BiY3Se6 (Pm)

BiY3Se6 was modelled from BiSb3Te6 (Pm; itself made from Sb2Te3 by substitution) by replacing Te by Se, then replacing Sb by Y.

r2SCAN+D3(BJ): meta-GGA DFT, gave the structure
HSE06+D3(BJ): hybrid DFT, relaxed for itself
rVV10: plane-wave DFT, relaxed for itself

Computing times, on virtual CPUs of a shared Intel Xeon server
Method | k-points | One run
r2SCAN+D3(BJ) | 5×8×3 | 3.6 min on 2 CPUs
rVV10 | 5×8×3 | 3 min on 1 CPU
HSE06+D3(BJ) | 3×4×2 | 2.1 min on 2 CPUs
One run is the wall time to compute the 10-atom cell from scratch, at fixed geometry with those k-points, plus any analysis of its bands, orbitals and charges, which differs between methods. Semilocal runs correct the energies, forces and stresses of HSE06+D3(BJ) for a coarse k-mesh, and a single run's time leaves them out.

Spin-orbit coupling is left out of the properties listed below, though the crystal holds Bi. HSE06+D3(BJ): In tests on layered crystals, this functional made a layer's own lattice about 1% too small, and put the layers about 3% too close. The HSE06+D3(BJ) k-mesh is coarse, which can put its gap about 0.05 eV off.

The crystal is monoclinic (Pm). Its primitive cell in fractional coordinates:
a, b, c = 7.164, 4.114, 9.971 Å; α, β, γ = 90°, 103.99°, 90°
Y 0.6032 0 0.8065
Y 0.3869 0 0.1786
Y 0.1008 0.5 0.8018
Se 0.7727 0 0.3503
Se 0.2254 0 0.6622
Se 0.0055 0 0.9912
Se 0.2891 0.5 0.3401
Se 0.7182 0.5 0.663
Se 0.4913 0.5 0.9961
Bi 0.9068 0.5 0.2103

Y has 6 Se at 2.74 to 3.03 Å; Bi has 6 Se at 2.73 to 3.22 Å.

Band gap (eV): r2SCAN+D3(BJ) gives 1.89, HSE06+D3(BJ) gives 2.10, rVV10 gives 1.44
Formation energy (eV/atom): r2SCAN+D3(BJ) gives −1.719, HSE06+D3(BJ) gives −1.705, rVV10 gives −1.465
Volume per atom (Å³): r2SCAN+D3(BJ) gives 28.51, HSE06+D3(BJ) gives 26.99, rVV10 gives 29.17
Harmonic-mean electron mass (m_e): r2SCAN+D3(BJ) gives 0.675, HSE06+D3(BJ) gives 0.638
Highest TO phonon at Γ (cm⁻¹): r2SCAN+D3(BJ) gives 224, rVV10 gives 210

In r2SCAN+D3(BJ) the valence edge is mainly Se p; the conduction edge is mainly Bi p and Y d.

At 0 K, r2SCAN+D3(BJ) finds no imaginary vibration at the zone centre.